Crystal record: Sr3NF3 (P21/m)

Sr3NF3 was modelled from Ba3NF3 (P21/m) by replacing Ba by Sr.

We optimised the atoms and lattice with plane-wave HSE06 in our DFT code, keeping the symmetry. For comparison we relaxed it with r2SCAN (our DFT code), the hybrid HISS+SOC (our DFT code) and the machine-learned potential PET-MAD-S 1.6.

Computing times, on virtual CPUs of a shared AMD EPYC server
Method | k-points | One run
HSE06 (our DFT code) | 3×4×2 | 86 s on 1 CPU
r2SCAN (our DFT code) | 4×7×3 | 84 s on 1 CPU
MS1 (VASP) | 4×7×3 | not given
GLLB-SC (GPAW) | 4×7×3 | not given
HISS+SOC (our DFT code) | 3×4×2 | 4.1 min on 12 CPUs
PET-MAD-S 1.6 | n/a | 1 s on 1 CPU
One run is the wall time to compute the 14-atom cell from scratch, at fixed geometry with those k-points, plus any analysis of its bands, orbitals and charges, which differs between methods. Semilocal runs correct the energies, forces and stresses of HSE06 (our DFT code) and HISS+SOC (our DFT code) for a coarse k-mesh, and a single run's time leaves them out.

HISS is a doubly range-separated hybrid on PBE, with exact exchange only at middle range. The HSE06 k-mesh is coarse, which can put its gap about 0.05 eV off.

The crystal is monoclinic (P21/m). Its primitive cell in extended XYZ format, in Å:
14
Lattice="7.1078 0 0.0228 0 3.8003 0 -2.0283 0 9.7046" pbc="T T T"
N -0.127 2.85 6.313
N 5.206 0.95 3.414
F -0.128 2.85 1.072
F 5.208 0.95 8.656
F 3.704 2.85 1.002
F 1.376 0.95 8.725
F 3.367 2.85 5.947
F 1.712 0.95 3.781
Sr -0.182 2.85 3.607
Sr 5.261 0.95 6.12
Sr -0.273 2.85 8.905
Sr 5.352 0.95 0.822
Sr 3.538 2.85 3.407
Sr 1.542 0.95 6.32

Property | Method and value
Band gap (eV) | HSE06 gives 2.64, r2SCAN gives 1.81, HISS+SOC gives 3.14
Formation energy (eV/atom) | HSE06 gives −2.793, r2SCAN gives −2.967, PET-MAD-S 1.6 gives −3.002
Volume per atom (Å³) | HSE06 gives 18.74, r2SCAN gives 18.59, HISS+SOC gives 18.51, PET-MAD-S 1.6 gives 18.66
Bulk modulus (GPa) | PET-MAD-S 1.6 gives 58
Harmonic-mean electron mass (m_e) | r2SCAN gives 0.486
Shear modulus (GPa) | PET-MAD-S 1.6 gives 33
Debye temperature from elasticity (K) | PET-MAD-S 1.6 gives 350

In HSE06 the gap is indirect. GLLB-SC in the program GPAW disagrees on the band gap, giving 4.54 eV.

At 0 K, HSE06 finds no imaginary vibration at the zone centre.